Relaxed structures: Ga3Al2P5

In Ga3Al2P5, every P atom was replaced by As or Sb. Each began in the structure of Ga3Al2P5, and the atoms and the lattice relaxed within its symmetry.

Ga3Al2P5 (I-4m2), relaxed in r2SCAN (our DFT code):
{"group": "I-4m2", "cell": {"a": 3.865, "c": 27.295}, "sites": [["Al", "4e", 0, 0, 0.1001], ["Ga", "2b", 0, 0, 0.5], ["Ga", "4e", 0, 0, 0.2998], ["P", "2c", 0, 0.5, 0.25], ["P", "4f", 0, 0.5, 0.0501], ["P", "4f", 0, 0.5, 0.6501]]}

Ga3Al2P5 (I-4m2), relaxed in PBEsol (VASP):
{"group": "I-4m2", "cell": {"a": 3.856, "c": 27.23}, "sites": [["Al", "4e", 0, 0, 0.1001], ["Ga", "2b", 0, 0, 0.5], ["Ga", "4e", 0, 0, 0.2998], ["P", "2c", 0, 0.5, 0.25], ["P", "4f", 0, 0.5, 0.05], ["P", "4f", 0, 0.5, 0.6503]]}

Ga3Al2P5 (I-4m2), relaxed in PBEsol+D3(BJ)+SOC (our DFT code):
{"group": "I-4m2", "cell": {"a": 3.825, "c": 27.009}, "sites": [["Al", "4e", 0, 0, 0.3999], ["Ga", "2a", 0, 0, 0], ["Ga", "4e", 0, 0, 0.2002], ["P", "2d", 0, 0.5, 0.75], ["P", "4f", 0, 0.5, 0.1503], ["P", "4f", 0, 0.5, 0.55]]}

Ga3Al2P5 (I-4m2), relaxed in r2SCAN+D3(BJ)+SOC (our DFT code):
{"group": "I-4m2", "cell": {"a": 3.848, "c": 27.176}, "sites": [["Al", "4e", 0, 0, 0.3999], ["Ga", "2a", 0, 0, 0], ["Ga", "4e", 0, 0, 0.2002], ["P", "2d", 0, 0.5, 0.75], ["P", "4f", 0, 0.5, 0.1502], ["P", "4f", 0, 0.5, 0.5501]]}

Ga3Al2P5 (I-4m2), relaxed in LDA (CP2K):
{"group": "I-4m2", "cell": {"a": 3.83, "c": 27.038}, "sites": [["Al", "4e", 0, 0, 0.3999], ["Ga", "2a", 0, 0, 0], ["Ga", "4e", 0, 0, 0.2002], ["P", "2d", 0, 0.5, 0.75], ["P", "4f", 0, 0.5, 0.1501], ["P", "4f", 0, 0.5, 0.5501]]}

Ga3Al2As5 (I-4m2), relaxed in r2SCAN (our DFT code):
{"group": "I-4m2", "cell": {"a": 4.013, "c": 28.326}, "sites": [["Al", "4e", 0, 0, 0.4], ["As", "2d", 0, 0.5, 0.75], ["As", "4f", 0, 0.5, 0.15], ["As", "4f", 0, 0.5, 0.5501], ["Ga", "2a", 0, 0, 0], ["Ga", "4e", 0, 0, 0.2001]]}

Ga3Al2As5 (I-4m2), relaxed in PBEsol (VASP):
{"group": "I-4m2", "cell": {"a": 4.012, "c": 28.312}, "sites": [["Al", "4e", 0, 0, 0.3999], ["As", "2d", 0, 0.5, 0.75], ["As", "4f", 0, 0.5, 0.1501], ["As", "4f", 0, 0.5, 0.55], ["Ga", "2a", 0, 0, 0], ["Ga", "4e", 0, 0, 0.2002]]}

Ga3Al2As5 (I-4m2), relaxed in PBEsol+D3(BJ)+SOC (our DFT code):
{"group": "I-4m2", "cell": {"a": 3.971, "c": 28.018}, "sites": [["Al", "4e", 0, 0, 0.3999], ["As", "2d", 0, 0.5, 0.75], ["As", "4f", 0, 0.5, 0.1501], ["As", "4f", 0, 0.5, 0.5501], ["Ga", "2a", 0, 0, 0], ["Ga", "4e", 0, 0, 0.2001]]}

Ga3Al2As5 (I-4m2), relaxed in r2SCAN+D3(BJ)+SOC (our DFT code):
{"group": "I-4m2", "cell": {"a": 3.994, "c": 28.192}, "sites": [["Al", "4e", 0, 0, 0.4], ["As", "2d", 0, 0.5, 0.75], ["As", "4f", 0, 0.5, 0.15], ["As", "4f", 0, 0.5, 0.5501], ["Ga", "2a", 0, 0, 0], ["Ga", "4e", 0, 0, 0.2001]]}

Ga3Al2As5 (I-4m2), relaxed in LDA (CP2K):
{"group": "I-4m2", "cell": {"a": 3.982, "c": 28.081}, "sites": [["Al", "4e", 0, 0, 0.1], ["As", "2c", 0, 0.5, 0.25], ["As", "4f", 0, 0.5, 0.0502], ["As", "4f", 0, 0.5, 0.6499], ["Ga", "2b", 0, 0, 0.5], ["Ga", "4e", 0, 0, 0.2999]]}

Ga3Al2Sb5 (I-4m2), relaxed in r2SCAN (our DFT code):
{"group": "I-4m2", "cell": {"a": 4.355, "c": 30.687}, "sites": [["Al", "4e", 0, 0, 0.1002], ["Ga", "2b", 0, 0, 0.5], ["Ga", "4e", 0, 0, 0.2997], ["Sb", "2c", 0, 0.5, 0.25], ["Sb", "4f", 0, 0.5, 0.0499], ["Sb", "4f", 0, 0.5, 0.6505]]}

Ga3Al2Sb5 (I-4m2), relaxed in PBEsol (VASP):
{"group": "I-4m2", "cell": {"a": 4.346, "c": 30.582}, "sites": [["Al", "4e", 0, 0, 0.3998], ["Ga", "2a", 0, 0, 0], ["Ga", "4e", 0, 0, 0.2004], ["Sb", "2d", 0, 0.5, 0.75], ["Sb", "4f", 0, 0.5, 0.1506], ["Sb", "4f", 0, 0.5, 0.5497]]}

Ga3Al2Sb5 (I-4m2), relaxed in PBEsol+D3(BJ)+SOC (our DFT code):
{"group": "I-4m2", "cell": {"a": 4.295, "c": 30.224}, "sites": [["Al", "4e", 0, 0, 0.3998], ["Ga", "2a", 0, 0, 0], ["Ga", "4e", 0, 0, 0.2004], ["Sb", "2d", 0, 0.5, 0.75], ["Sb", "4f", 0, 0.5, 0.1506], ["Sb", "4f", 0, 0.5, 0.5498]]}

Ga3Al2Sb5 (I-4m2), relaxed in r2SCAN+D3(BJ)+SOC (our DFT code):
{"group": "I-4m2", "cell": {"a": 4.333, "c": 30.531}, "sites": [["Al", "4e", 0, 0, 0.3998], ["Ga", "2a", 0, 0, 0], ["Ga", "4e", 0, 0, 0.2004], ["Sb", "2d", 0, 0.5, 0.75], ["Sb", "4f", 0, 0.5, 0.1505], ["Sb", "4f", 0, 0.5, 0.5499]]}

Ga3Al2Sb5 (I-4m2), relaxed in LDA (CP2K):
{"group": "I-4m2", "cell": {"a": 4.303, "c": 30.278}, "sites": [["Al", "4e", 0, 0, 0.3998], ["Ga", "2a", 0, 0, 0], ["Ga", "4e", 0, 0, 0.2004], ["Sb", "2d", 0, 0.5, 0.75], ["Sb", "4f", 0, 0.5, 0.1504], ["Sb", "4f", 0, 0.5, 0.5499]]}

Ga3Al2As5 (I-4m2), held on the lattice of Ga3Al2P5, relaxed in r2SCAN (our DFT code):
{"group": "I-4m2", "cell": {"a": 3.865, "c": 27.295}, "sites": [["Al", "4e", 0, 0, 0.3999], ["As", "2d", 0, 0.5, 0.75], ["As", "4f", 0, 0.5, 0.15], ["As", "4f", 0, 0.5, 0.5501], ["Ga", "2a", 0, 0, 0], ["Ga", "4e", 0, 0, 0.2001]]}

Ga3Al2As5 (I-4m2), held on the lattice of Ga3Al2P5, relaxed in PBEsol (VASP):
{"group": "I-4m2", "cell": {"a": 3.856, "c": 27.23}, "sites": [["Al", "4e", 0, 0, 0.1001], ["As", "2c", 0, 0.5, 0.25], ["As", "4f", 0, 0.5, 0.05], ["As", "4f", 0, 0.5, 0.6502], ["Ga", "2b", 0, 0, 0.5], ["Ga", "4e", 0, 0, 0.2998]]}

Ga3Al2As5 (I-4m2), held on the lattice of Ga3Al2P5, relaxed in PBEsol+D3(BJ)+SOC (our DFT code):
{"group": "I-4m2", "cell": {"a": 3.825, "c": 27.009}, "sites": [["Al", "4e", 0, 0, 0.3999], ["As", "2d", 0, 0.5, 0.75], ["As", "4f", 0, 0.5, 0.1501], ["As", "4f", 0, 0.5, 0.5501], ["Ga", "2a", 0, 0, 0], ["Ga", "4e", 0, 0, 0.2001]]}

Ga3Al2As5 (I-4m2), held on the lattice of Ga3Al2P5, relaxed in r2SCAN+D3(BJ)+SOC (our DFT code):
{"group": "I-4m2", "cell": {"a": 3.848, "c": 27.176}, "sites": [["Al", "4e", 0, 0, 0.3999], ["As", "2d", 0, 0.5, 0.75], ["As", "4f", 0, 0.5, 0.15], ["As", "4f", 0, 0.5, 0.5501], ["Ga", "2a", 0, 0, 0], ["Ga", "4e", 0, 0, 0.2001]]}

Ga3Al2As5 (I-4m2), held on the lattice of Ga3Al2P5, relaxed in LDA (CP2K):
{"group": "I-4m2", "cell": {"a": 3.831, "c": 27.038}, "sites": [["Al", "4e", 0, 0, 0.4], ["As", "2d", 0, 0.5, 0.75], ["As", "4f", 0, 0.5, 0.1498], ["As", "4f", 0, 0.5, 0.5502], ["Ga", "2a", 0, 0, 0], ["Ga", "4e", 0, 0, 0.2001]]}
